Relaxed structures: InGa2P2Sb

In InGa2P2Sb, a fraction x of the In atoms was replaced by Al. Every composition used one cell of 12 atoms with 2 of these sites, and the atoms and the lattice relaxed.

InGa2P2Sb (started in Cm), relaxed in SOGGA (VASP):
12
Lattice="6.7335 -2.0404 -0.0054 4.2807 2.0402 5.2487 -2.453 -4.0817 5.2549" pbc="T T T"
Ga 3.742 -0.001 1.894
P 3.038 -2.041 2.961
Ga 0.714 -2.041 3.323
Sb 0.108 -4.082 4.802
Sb 6.842 -2.041 4.796
In 4.093 -2.041 5.271
In 10.826 0 5.266
P 3.589 -4.081 6.686
P 3.589 0 6.686
Ga 8.022 -2.042 7.143
P 7.318 -4.082 8.21
Ga 4.994 -4.082 8.573

InGa2P2Sb (Cm), relaxed in r2SCAN+SOC (our DFT code):
{"group": "Cm", "cell": {"a": 13.573, "b": 4.113, "c": 5.844, "beta": 115.08}, "sites": [["Ga", "2a", 0.1569, 0.5, 0.6405], ["Ga", "2a", 0.3317, 0, 0.3661], ["In", "2a", 0.0125, 0, 0.9953], ["P", "2a", 0.0015, 0.5, 0.726], ["P", "2a", 0.1717, 0, 0.4354], ["Sb", "2a", 0.3256, 0.5, 0.0867]]}

InGa2P2Sb (started in Cm), relaxed in vdW-DF-C09 (SIESTA):
12
Lattice="6.8153 -2.0671 -0.0024 4.3351 2.0669 5.3131 -2.4803 -4.1348 5.3161" pbc="T T T"
Ga 3.785 0 1.911
P 3.076 -2.067 3
Ga 0.718 -2.068 3.375
Sb 0.107 -4.135 4.859
Sb 6.923 -2.067 4.856
In 4.153 -2.068 5.333
In 10.969 0 5.331
P 3.64 -4.135 6.762
P 3.64 0 6.762
Ga 8.12 -2.067 7.224
P 7.411 -4.135 8.314
Ga 5.053 -4.135 8.688

AlInGa4P4Sb2 (P1), relaxed in PBEsol (our DFT code) (doubtful: it relaxed to a cell whose proportions differ from the given one's by over 8%):
12
Lattice="6.7063 -2.0263 -0.0031 4.2651 2.0256 5.1927 -2.4408 -4.0517 5.1958" pbc="T T T"
Ga 3.727 0.001 1.861
P 3.016 -2.031 2.929
Ga 0.692 -2.028 3.267
Sb -0.015 -4.042 4.749
Sb 6.826 -2.038 4.764
In 4.089 -2.028 5.216
Al 10.767 0.004 5.221
P 3.602 0.09 6.537
P 3.601 -4.14 6.556
Ga 8.023 -2.029 7.088
P 7.353 -4.048 8.229
Ga 4.988 -4.051 8.49

AlInGa4P4Sb2 (P1), relaxed in r2SCAN (our DFT code):
12
Lattice="6.7297 -2.0338 -0.0017 4.281 2.033 5.2091 -2.4481 -4.0662 5.2106" pbc="T T T"
Ga 3.74 -0.001 1.864
P 3.024 -2.039 2.939
Ga 0.694 -2.034 3.278
Sb -0.012 -4.056 4.76
Sb 6.85 -2.046 4.777
In 4.105 -2.035 5.234
Al 10.811 0.004 5.241
P 3.616 -4.159 6.576
P 3.615 0.095 6.558
Ga 8.051 -2.034 7.105
P 7.382 -4.062 8.26
Ga 5.007 -4.067 8.519

AlInGa4P4Sb2 (P1), relaxed in SOGGA (VASP):
12
Lattice="6.6813 -2.0186 -0.0031 4.249 2.0177 5.1743 -2.4316 -4.0364 5.1776" pbc="T T T"
Ga 3.714 0.001 1.859
P 3.006 -2.024 2.916
Ga 0.693 -2.021 3.251
Sb -0.013 -4.026 4.734
Sb 6.803 -2.032 4.748
In 4.071 -2.02 5.197
Al 10.721 0.005 5.203
P 3.586 -4.122 6.535
P 3.588 0.088 6.515
Ga 7.996 -2.023 7.067
P 7.323 -4.033 8.197
Ga 4.97 -4.036 8.457

AlInGa4P4Sb2 (P1), relaxed in r2SCAN+SOC (our DFT code):
12
Lattice="6.7288 -2.0334 -0.0018 4.2804 2.0328 5.2085 -2.4478 -4.0656 5.21" pbc="T T T"
Ga 3.74 -0.001 1.864
P 3.024 -2.039 2.939
Ga 0.694 -2.033 3.278
Sb -0.013 -4.056 4.76
Sb 6.848 -2.045 4.776
In 4.104 -2.035 5.234
Al 10.81 0.004 5.24
P 3.615 -4.158 6.575
P 3.614 0.094 6.557
Ga 8.049 -2.034 7.105
P 7.381 -4.061 8.259
Ga 5.006 -4.067 8.518

AlInGa4P4Sb2 (P1), relaxed in vdW-DF-C09 (SIESTA):
12
Lattice="6.7593 -2.0436 0.0003 4.3015 2.0432 5.235 -2.4575 -4.0865 5.2347" pbc="T T T"
Ga 3.756 0.002 1.874
P 3.042 -2.049 2.955
Ga 0.695 -2.046 3.298
Sb -0.016 -4.077 4.788
Sb 6.877 -2.055 4.806
In 4.124 -2.045 5.258
Al 10.861 0.004 5.264
P 3.637 -4.179 6.602
P 3.637 0.095 6.583
Ga 8.089 -2.047 7.143
P 7.418 -4.082 8.302
Ga 5.028 -4.085 8.564

AlGa2P2Sb (started in Cm), relaxed in SOGGA (VASP):
12
Lattice="6.624 -1.996 -0.005 4.2113 1.9958 5.1019 -2.4127 -3.9923 5.1072" pbc="T T T"
Ga 3.713 0 1.856
P 3.038 -1.996 2.979
Ga 0.699 -1.997 3.215
Sb -0.003 -3.993 4.688
Sb 6.621 -1.997 4.683
Al 4.011 -1.996 5.132
Al 10.635 0 5.126
P 3.578 -3.992 6.37
P 3.578 0 6.37
Ga 7.924 -1.997 6.958
P 7.249 -3.993 8.081
Ga 4.91 -3.993 8.317

AlGa2P2Sb (started in Cm), relaxed in vdW-DF-C09 (SIESTA):
12
Lattice="6.6984 -2.0191 -0.0031 4.2601 2.0188 5.1605 -2.4383 -4.0386 5.164" pbc="T T T"
Ga 3.753 -0.001 1.871
P 3.076 -2.02 3.023
Ga 0.7 -2.019 3.259
Sb -0.009 -4.038 4.742
Sb 6.689 -2.019 4.739
Al 4.067 -2.019 5.19
Al 10.765 0 5.187
P 3.625 -4.038 6.431
P 3.625 0 6.431
Ga 8.013 -2.02 7.031
P 7.336 -4.039 8.184
Ga 4.96 -4.038 8.42
